Relaxed structures from a DFT study of Mo on B's site in BP (F-43m)

They can include metastable forms, forms that only their symmetry keeps from distorting, and reference structures, such as a clean host or a free molecule. Many lattices were held, and may come from another functional.

A supercell with the defect (31 B, 1 Mo and 32 P atoms, charge -1), relaxed in r2SCAN:
64
Lattice="0 9.0641 0 -9.0641 0 0 0 0 9.0641" pbc="T T T"
B -4.532 0 0
Mo 0 0 0.001
B -6.754 2.31 0.005
B -4.532 4.532 0
B 0 4.532 0
B -2.31 6.754 0.005
P -3.398 1.13 1.13
P -5.642 3.422 1.129
P -1.13 3.398 1.13
P -3.422 5.642 1.129
P -7.934 5.666 1.13
P -5.666 7.934 1.13
P -7.789 1.275 1.276
P -1.275 7.789 1.276
B -6.754 0.005 2.311
B -9.059 2.31 2.311
B -4.529 2.264 2.264
B -6.8 4.535 2.264
B -2.264 4.529 2.264
B -4.535 6.8 2.264
B -0.005 6.754 2.311
B -2.31 9.059 2.311
P -5.642 1.129 3.422
P -1.13 1.13 3.399
P -7.936 3.422 3.422
P -3.396 3.396 3.397
P -1.129 5.642 3.422
P -5.668 5.668 3.397
P -7.934 7.934 3.399
P -3.422 7.936 3.422
B -4.532 0 4.533
B 0 0 4.532
B -6.8 2.264 4.535
B -2.264 2.264 4.53
B -4.532 4.532 4.532
B 0 4.532 4.532
B -6.8 6.8 4.53
B -2.264 6.8 4.535
P -3.422 1.129 5.643
P -1.129 3.422 5.643
P -7.935 5.642 5.643
P -5.642 7.936 5.643
P -7.934 1.13 5.666
P -5.668 3.396 5.668
P -3.396 5.668 5.668
P -1.13 7.934 5.666
B -2.31 0.005 6.754
B -4.535 2.264 6.801
B -0.005 2.31 6.754
B -6.8 4.529 6.801
B -2.264 4.535 6.801
B -9.059 6.754 6.754
B -4.529 6.8 6.801
B -6.754 9.059 6.754
P -1.275 1.275 7.789
P -7.789 7.789 7.789
P -5.666 1.13 7.935
P -7.934 3.398 7.935
P -3.422 3.422 7.936
P -5.642 5.642 7.936
P -1.13 5.666 7.935
P -3.398 7.934 7.935
B -2.31 2.31 9.059
B -6.754 6.754 9.059

A supercell with the defect (107 B, 1 Mo and 108 P atoms, charge -1), relaxed in r2SCAN:
216
Lattice="0 13.5962 0 -13.5962 0 0 0 0 13.5962" pbc="T T T"
B -9.063 0.001 -0.001
B -4.532 0 0
B -11.277 2.319 0.004
B -6.798 2.268 0
B 0.001 4.533 -0.001
B -9.042 4.554 0.002
B -11.328 6.799 0
B -6.798 6.798 -0.001
B -2.267 6.798 0
B -4.554 9.042 0.003
B 0 9.064 0
B -6.798 11.329 0
B -2.319 11.277 0.006
Mo -0.007 13.589 0.007
P -7.931 1.134 1.134
P -3.4 1.13 1.131
P -10.163 3.433 1.132
P -5.667 3.402 1.134
P -1.13 3.401 1.13
P -12.462 5.665 1.134
P -7.922 5.674 1.133
P -3.402 5.667 1.133
P -10.194 7.929 1.134
P -5.675 7.921 1.133
P -1.134 7.93 1.134
P -12.467 10.196 1.131
P -7.929 10.194 1.133
P -3.435 10.161 1.133
P -10.196 12.466 1.13
P -5.666 12.462 1.134
P -12.317 1.279 1.274
P -1.288 12.309 1.288
B -11.28 0.005 2.314
B -6.798 0 2.267
B -13.591 2.316 2.314
B -9.056 2.271 2.27
B -4.532 2.264 2.263
B -11.325 4.54 2.27
B -6.797 4.535 2.267
B -2.263 4.533 2.263
B -9.062 6.799 2.267
B -4.534 6.797 2.267
B 0 6.798 2.267
B -11.332 9.064 2.263
B -6.799 9.062 2.267
B -2.271 9.055 2.271
B -9.063 11.333 2.263
B -4.541 11.325 2.271
B -0.006 11.277 2.319
B -2.319 13.59 2.319
P -10.164 1.132 3.433
P -5.667 1.133 3.403
P -1.131 1.13 3.4
P -12.464 3.432 3.433
P -7.928 3.401 3.402
P -3.396 3.396 3.396
P -10.195 5.669 3.402
P -5.664 5.664 3.4
P -1.133 5.667 3.402
P -12.463 7.929 3.403
P -7.933 7.932 3.4
P -3.402 7.926 3.402
P -10.2 10.2 3.396
P -5.67 10.194 3.402
P -1.133 10.161 3.435
P -12.467 12.465 3.4
P -7.929 12.463 3.402
P -3.435 12.463 3.435
B 0 0 4.532
B -11.325 2.271 4.54
B -6.797 2.268 4.534
B -2.263 2.264 4.532
B -9.063 4.533 4.533
B -4.53 4.531 4.53
B -11.328 6.8 4.534
B -6.798 6.798 4.532
B -2.267 6.797 4.534
B -9.066 9.066 4.53
B -4.533 9.063 4.533
B -11.332 11.333 4.532
B -6.799 11.329 4.534
B -2.271 11.325 4.541
B -9.043 0.003 4.553
B -13.593 4.553 4.553
B -0.003 9.042 4.554
B -4.554 13.593 4.554
P -12.463 1.134 5.665
P -7.922 1.133 5.674
P -3.403 1.133 5.667
P -10.195 3.401 5.669
P -5.664 3.4 5.664
P -1.134 3.402 5.667
P -12.463 5.674 5.674
P -7.931 5.665 5.666
P -3.4 5.664 5.664
P -10.197 7.932 5.664
P -5.666 7.93 5.666
P -1.133 7.921 5.675
P -12.463 10.194 5.667
P -7.933 10.196 5.664
P -3.402 10.194 5.67
P -10.194 12.463 5.667
P -5.675 12.463 5.675
P -1.134 12.462 5.666
B -11.328 0 6.798
B -6.798 0.001 6.798
B -2.267 0 6.798
B -9.061 2.268 6.799
B -4.534 2.268 6.797
B 0 2.268 6.798
B -11.328 4.535 6.799
B -6.798 4.532 6.798
B -2.267 4.535 6.797
B -9.064 6.798 6.798
B -4.532 6.798 6.798
B 0.001 6.798 6.798
B -11.328 9.062 6.797
B -6.798 9.064 6.798
B -2.267 9.062 6.799
B -9.062 11.329 6.797
B -4.534 11.329 6.799
B 0 11.329 6.798
P -10.194 1.133 7.929
P -5.674 1.133 7.922
P -1.134 1.134 7.931
P -12.463 3.402 7.929
P -7.932 3.4 7.932
P -3.402 3.401 7.928
P -10.196 5.664 7.932
P -5.666 5.665 7.931
P -1.133 5.674 7.922
P -12.463 7.922 7.922
P -7.931 7.931 7.931
P -3.4 7.932 7.933
P -10.195 10.194 7.928
P -5.664 10.196 7.933
P -1.133 10.194 7.929
P -12.462 12.462 7.931
P -7.922 12.463 7.922
P -3.402 12.463 7.929
B -4.553 0.003 9.043
B -0.002 4.554 9.042
B -13.593 9.044 9.043
B -9.042 13.594 9.042
B 0.001 0.001 9.063
B -11.332 2.264 9.062
B -6.799 2.268 9.061
B -2.27 2.271 9.056
B -9.065 4.531 9.065
B -4.533 4.533 9.063
B -11.328 6.798 9.061
B -6.798 6.798 9.064
B -2.267 6.799 9.062
B -9.063 9.064 9.063
B -4.53 9.066 9.066
B -11.325 11.326 9.056
B -6.797 11.329 9.062
B -2.263 11.333 9.063
P -12.466 1.131 10.195
P -7.929 1.133 10.194
P -3.433 1.132 10.164
P -10.2 3.397 10.2
P -5.669 3.401 10.195
P -1.132 3.433 10.163
P -12.463 5.668 10.194
P -7.932 5.664 10.196
P -3.402 5.669 10.195
P -10.195 7.928 10.195
P -5.664 7.932 10.197
P -1.134 7.929 10.194
P -12.464 10.163 10.164
P -7.928 10.194 10.195
P -3.396 10.2 10.2
P -10.163 12.464 10.163
P -5.667 12.463 10.194
P -1.13 12.466 10.196
B -6.798 0 11.328
B -2.314 0.005 11.28
B -9.062 2.264 11.332
B -4.54 2.271 11.325
B -0.004 2.319 11.277
B -11.332 4.534 11.332
B -6.799 4.535 11.328
B -2.27 4.54 11.325
B -9.061 6.798 11.328
B -4.534 6.8 11.328
B 0 6.799 11.328
B -11.325 9.056 11.325
B -6.797 9.062 11.328
B -2.263 9.064 11.332
B -13.591 11.282 11.28
B -9.056 11.326 11.325
B -4.532 11.333 11.332
B -11.277 13.592 11.277
P -1.274 1.279 12.317
P -12.317 12.322 12.317
P -10.195 1.131 12.465
P -5.665 1.134 12.463
P -12.466 3.401 12.465
P -7.929 3.402 12.463
P -3.433 3.432 12.464
P -10.194 5.668 12.463
P -5.674 5.674 12.463
P -1.134 5.665 12.462
P -12.463 7.931 12.463
P -7.922 7.922 12.463
P -3.403 7.929 12.463
P -10.164 10.163 12.464
P -5.667 10.194 12.463
P -1.131 10.196 12.467
P -7.931 12.462 12.462
P -3.4 12.465 12.467
B -2.314 2.316 13.591
B -4.553 4.553 13.593
B -9.043 9.044 13.593
B -11.28 11.282 13.591

A supercell with the defect (31 B, 1 Mo and 32 P atoms, charge -1), relaxed in HSE06 with r2SCAN's correction to the forces for the k-mesh:
64
Lattice="0 9.0329 0 -9.0329 0 0 0 0 9.0329" pbc="T T T"
B -6.729 2.304 0.003
B -2.302 6.731 0.003
P -3.387 1.124 1.127
P -5.624 3.409 1.126
P -1.127 3.384 1.127
P -7.909 5.646 1.127
P -3.411 5.621 1.126
P -5.649 7.906 1.127
P -7.761 1.272 1.274
P -1.273 7.759 1.273
B -6.729 0.005 2.302
B -9.028 2.304 2.302
B -4.512 2.257 2.255
B -6.776 4.52 2.255
B -2.255 4.515 2.255
B -0.003 6.731 2.302
B -4.518 6.778 2.255
B -2.302 9.03 2.302
P -5.624 1.124 3.412
P -1.127 1.124 3.387
P -7.909 3.409 3.412
P -3.386 3.383 3.386
P -5.65 5.647 3.386
P -1.126 5.621 3.412
P -7.909 7.906 3.387
P -3.412 7.907 3.412
B -9.032 0.001 4.515
B -4.515 0.001 4.515
B -6.776 2.257 4.518
B -2.255 2.257 4.512
B -9.032 4.518 4.515
B -4.515 4.518 4.515
B -6.776 6.778 4.512
B -2.255 6.778 4.518
P -7.909 1.124 5.648
P -3.411 1.124 5.624
P -5.65 3.383 5.65
P -1.126 3.409 5.624
P -7.909 5.621 5.624
P -3.386 5.647 5.65
P -5.624 7.907 5.624
P -1.127 7.906 5.649
B -2.302 0.005 6.729
B -0.003 2.304 6.729
B -9.027 6.731 6.729
B -6.729 9.03 6.729
B -4.518 2.257 6.776
B -6.776 4.515 6.776
B -2.255 4.52 6.776
B -4.512 6.778 6.776
P -1.274 1.271 7.761
P -7.761 7.759 7.761
P -5.648 1.124 7.909
P -7.909 3.385 7.909
P -3.412 3.409 7.909
P -5.624 5.621 7.909
P -1.127 5.646 7.909
P -3.387 7.906 7.909
Mo -9.03 0.002 9.031
B -4.515 0.001 9.032
B -2.302 2.304 9.027
B -9.032 4.518 9.032
B -4.515 4.518 9.032
B -6.729 6.731 9.027

A supercell with the defect (31 B, 1 Mo and 32 P atoms, charge -1), relaxed in PBEsol with r2SCAN's correction to the forces for the k-mesh:
64
Lattice="0 9.0421 0 -9.0421 0 0 0 0 9.0421" pbc="T T T"
Mo -0.001 -0.001 0.001
B -6.736 2.307 0
B -2.303 6.739 0
P -3.391 1.125 1.128
P -5.63 3.412 1.129
P -1.128 3.388 1.128
P -3.415 5.627 1.129
P -7.917 5.651 1.128
P -5.654 7.915 1.128
P -7.769 1.274 1.275
P -1.277 7.765 1.277
B -6.737 0.002 2.302
B -2.304 0 2.303
B -9.04 2.305 2.302
B -4.517 2.26 2.256
B -6.783 4.525 2.256
B -2.256 4.52 2.256
B 0 6.739 2.303
B -4.523 6.786 2.256
P -5.63 1.126 3.415
P -1.128 1.125 3.391
P -7.916 3.412 3.415
P -3.39 3.387 3.39
P -1.129 5.627 3.415
P -5.655 5.653 3.39
P -7.917 7.914 3.391
P -3.415 7.913 3.415
B -9.041 0.002 4.52
B -4.52 0.001 4.52
B -6.782 2.26 4.522
B -2.256 2.26 4.517
B -9.041 4.522 4.52
B -4.52 4.523 4.52
B -6.783 6.786 4.517
B -2.256 6.786 4.523
P -3.415 1.126 5.63
P -1.129 3.412 5.63
P -7.916 5.627 5.63
P -5.63 7.913 5.63
P -7.917 1.125 5.654
P -5.655 3.387 5.655
P -3.39 5.653 5.655
P -1.128 7.915 5.654
B -6.736 0 6.736
B -2.302 0.002 6.737
B 0 2.306 6.736
B -9.04 6.74 6.737
B -4.522 2.26 6.782
B -6.782 4.52 6.782
B -2.256 4.525 6.783
B -4.517 6.786 6.783
P -1.275 1.273 7.769
P -7.769 7.767 7.769
P -5.654 1.125 7.917
P -7.917 3.388 7.917
P -3.415 3.412 7.916
P -5.63 5.627 7.916
P -1.128 5.651 7.917
P -3.391 7.914 7.917
B -4.52 0.002 9.041
B -2.302 2.305 9.04
B -9.041 4.523 9.041
B -4.52 4.522 9.041
B -6.737 6.74 9.04
